Relaxed structures: ZrPtSe4

Shear strain was applied to ZrPtSe4 between [001] and [010]. The strain is the decrease of the right angle between them, in hundredths of a radian. Indices refer to the conventional cell of the ordered crystal (P2/m). On the hexagonal axes of the simpler crystal in which Pt and Zr aren't told apart, [001] is of the type <10-10> and [010] is of the type <11-20>. Only the atoms relaxed in the strained cells.

ZrPtSe4 (P2/m), +1.12% shear strain between [001] and [010], relaxed in PBE+D3(BJ) (GPAW):
{"group": "P-1", "cell": {"a": 3.755, "b": 5.878, "c": 6.03, "alpha": 86.96, "beta": 89.36, "gamma": 89.97}, "sites": [["Pt", "1a", 0, 0, 0], ["Se", "2i", 0.0019, 0.2784, 0.3191], ["Se", "2i", 0.4978, 0.7417, 0.1504], ["Zr", "1f", 0.5, 0, 0.5]]}

ZrPtSe4 (P2/m), +2.25% shear strain between [001] and [010], relaxed in PBE+D3(BJ) (GPAW):
{"group": "P-1", "cell": {"a": 3.755, "b": 5.878, "c": 6.03, "alpha": 86.96, "beta": 88.71, "gamma": 89.93}, "sites": [["Pt", "1a", 0, 0, 0], ["Se", "2i", 0.0038, 0.2784, 0.3191], ["Se", "2i", 0.4956, 0.7417, 0.1505], ["Zr", "1f", 0.5, 0, 0.5]]}

ZrPtSe4 (P2/m), +3.38% shear strain between [001] and [010], relaxed in PBE+D3(BJ) (GPAW):
{"group": "P-1", "cell": {"a": 3.755, "b": 5.878, "c": 6.031, "alpha": 86.96, "beta": 88.06, "gamma": 89.9}, "sites": [["Pt", "1a", 0, 0, 0], ["Se", "2i", 0.0057, 0.2784, 0.3191], ["Se", "2i", 0.4933, 0.7418, 0.1505], ["Zr", "1f", 0.5, 0, 0.5]]}
